Relaxed structures: SrScAu2Ga2

In SrScAu2Ga2, every Sr atom was replaced by Ca or Ba. Each began in the structure of SrScAu2Ga2, and the atoms and the lattice relaxed within its symmetry.

SrScAu2Ga2 (P-3m1), relaxed in r2SCAN (our DFT code):
{"group": "P-3m1", "cell": {"a": 4.499, "c": 7.398}, "sites": [["Au", "2d", "1/3", "2/3", 0.3081], ["Ga", "2d", "1/3", "2/3", 0.6948], ["Sc", "1b", 0, 0, 0.5], ["Sr", "1a", 0, 0, 0]]}

SrScAu2Ga2 (P-3m1), relaxed in WC (GPAW):
{"group": "P-3m1", "cell": {"a": 4.494, "c": 7.302}, "sites": [["Au", "2d", "1/3", "2/3", 0.3068], ["Ga", "2d", "1/3", "2/3", 0.6957], ["Sc", "1b", 0, 0, 0.5], ["Sr", "1a", 0, 0, 0]]}

SrScAu2Ga2 (P-3m1), relaxed in BEEF-vdW (VASP):
{"group": "P-3m1", "cell": {"a": 4.582, "c": 7.419}, "sites": [["Au", "2d", "1/3", "2/3", 0.3049], ["Ga", "2d", "1/3", "2/3", 0.6967], ["Sc", "1b", 0, 0, 0.5], ["Sr", "1a", 0, 0, 0]]}

SrScAu2Ga2 (P-3m1), relaxed in r2SCAN+SOC (our DFT code):
{"group": "P-3m1", "cell": {"a": 4.486, "c": 7.4}, "sites": [["Au", "2d", "1/3", "2/3", 0.3085], ["Ga", "2d", "1/3", "2/3", 0.6949], ["Sc", "1b", 0, 0, 0.5], ["Sr", "1a", 0, 0, 0]]}

SrScAu2Ga2 (P-3m1), relaxed in HISS (our DFT code):
{"group": "P-3m1", "cell": {"a": 4.493, "c": 7.455}, "sites": [["Au", "2d", "1/3", "2/3", 0.3114], ["Ga", "2d", "1/3", "2/3", 0.693], ["Sc", "1b", 0, 0, 0.5], ["Sr", "1a", 0, 0, 0]]}

CaScAu2Ga2 (P-3m1), relaxed in PBEsol (our DFT code):
{"group": "P-3m1", "cell": {"a": 4.456, "c": 6.84}, "sites": [["Au", "2d", "1/3", "2/3", 0.2909], ["Ca", "1a", 0, 0, 0], ["Ga", "2d", "1/3", "2/3", 0.7121], ["Sc", "1b", 0, 0, 0.5]]}

CaScAu2Ga2 (P-3m1), relaxed in BEEF-vdW (VASP):
{"group": "P-3m1", "cell": {"a": 4.556, "c": 6.999}, "sites": [["Au", "2d", "1/3", "2/3", 0.2897], ["Ca", "1a", 0, 0, 0], ["Ga", "2d", "1/3", "2/3", 0.7116], ["Sc", "1b", 0, 0, 0.5]]}

CaScAu2Ga2 (P-3m1), relaxed in HSE06 (our DFT code):
{"group": "P-3m1", "cell": {"a": 4.485, "c": 7.009}, "sites": [["Au", "2d", "1/3", "2/3", 0.2952], ["Ca", "1a", 0, 0, 0], ["Ga", "2d", "1/3", "2/3", 0.709], ["Sc", "1b", 0, 0, 0.5]]}

BaScAu2Ga2 (P-3m1), relaxed in PBEsol (our DFT code):
{"group": "P-3m1", "cell": {"a": 4.493, "c": 7.707}, "sites": [["Au", "2d", "1/3", "2/3", 0.32], ["Ba", "1a", 0, 0, 0], ["Ga", "2d", "1/3", "2/3", 0.6839], ["Sc", "1b", 0, 0, 0.5]]}

BaScAu2Ga2 (P-3m1), relaxed in WC (GPAW):
{"group": "P-3m1", "cell": {"a": 4.511, "c": 7.731}, "sites": [["Au", "2d", "1/3", "2/3", 0.32], ["Ba", "1a", 0, 0, 0], ["Ga", "2d", "1/3", "2/3", 0.6845], ["Sc", "1b", 0, 0, 0.5]]}

BaScAu2Ga2 (P-3m1), relaxed in BEEF-vdW (VASP):
{"group": "P-3m1", "cell": {"a": 4.603, "c": 7.841}, "sites": [["Au", "2d", "1/3", "2/3", 0.3186], ["Ba", "1a", 0, 0, 0], ["Ga", "2d", "1/3", "2/3", 0.6861], ["Sc", "1b", 0, 0, 0.5]]}

BaScAu2Ga2 (P-3m1), relaxed in r2SCAN+SOC (our DFT code):
{"group": "P-3m1", "cell": {"a": 4.507, "c": 7.832}, "sites": [["Au", "2d", "1/3", "2/3", 0.3215], ["Ba", "1a", 0, 0, 0], ["Ga", "2d", "1/3", "2/3", 0.6832], ["Sc", "1b", 0, 0, 0.5]]}

BaScAu2Ga2 (P-3m1), relaxed in HISS (our DFT code):
{"group": "P-3m1", "cell": {"a": 4.516, "c": 7.872}, "sites": [["Au", "2d", "1/3", "2/3", 0.3238], ["Ba", "1a", 0, 0, 0], ["Ga", "2d", "1/3", "2/3", 0.6825], ["Sc", "1b", 0, 0, 0.5]]}

BaScAu2Ga2 (P-3m1), relaxed in HSE06 (our DFT code):
{"group": "P-3m1", "cell": {"a": 4.53, "c": 7.874}, "sites": [["Au", "2d", "1/3", "2/3", 0.3236], ["Ba", "1a", 0, 0, 0], ["Ga", "2d", "1/3", "2/3", 0.683], ["Sc", "1b", 0, 0, 0.5]]}

CaScAu2Ga2 (P-3m1), held on the lattice of SrScAu2Ga2, relaxed in r2SCAN (our DFT code):
{"group": "P-3m1", "cell": {"a": 4.499, "c": 7.4}, "sites": [["Au", "2d", "1/3", "2/3", 0.3007], ["Ca", "1a", 0, 0, 0], ["Ga", "2d", "1/3", "2/3", 0.7032], ["Sc", "1b", 0, 0, 0.5]]}

CaScAu2Ga2 (P-3m1), held on the lattice of SrScAu2Ga2, relaxed in PBEsol (our DFT code):
{"group": "P-3m1", "cell": {"a": 4.477, "c": 7.285}, "sites": [["Au", "2d", "1/3", "2/3", 0.3003], ["Ca", "1a", 0, 0, 0], ["Ga", "2d", "1/3", "2/3", 0.7027], ["Sc", "1b", 0, 0, 0.5]]}

CaScAu2Ga2 (P-3m1), held on the lattice of SrScAu2Ga2, relaxed in BEEF-vdW (VASP):
{"group": "P-3m1", "cell": {"a": 4.583, "c": 7.417}, "sites": [["Au", "2d", "1/3", "2/3", 0.2974], ["Ca", "1a", 0, 0, 0], ["Ga", "2d", "1/3", "2/3", 0.7044], ["Sc", "1b", 0, 0, 0.5]]}

CaScAu2Ga2 (P-3m1), held on the lattice of SrScAu2Ga2, relaxed in HSE06 (our DFT code):
{"group": "P-3m1", "cell": {"a": 4.507, "c": 7.453}, "sites": [["Au", "2d", "1/3", "2/3", 0.3047], ["Ca", "1a", 0, 0, 0], ["Ga", "2d", "1/3", "2/3", 0.6998], ["Sc", "1b", 0, 0, 0.5]]}
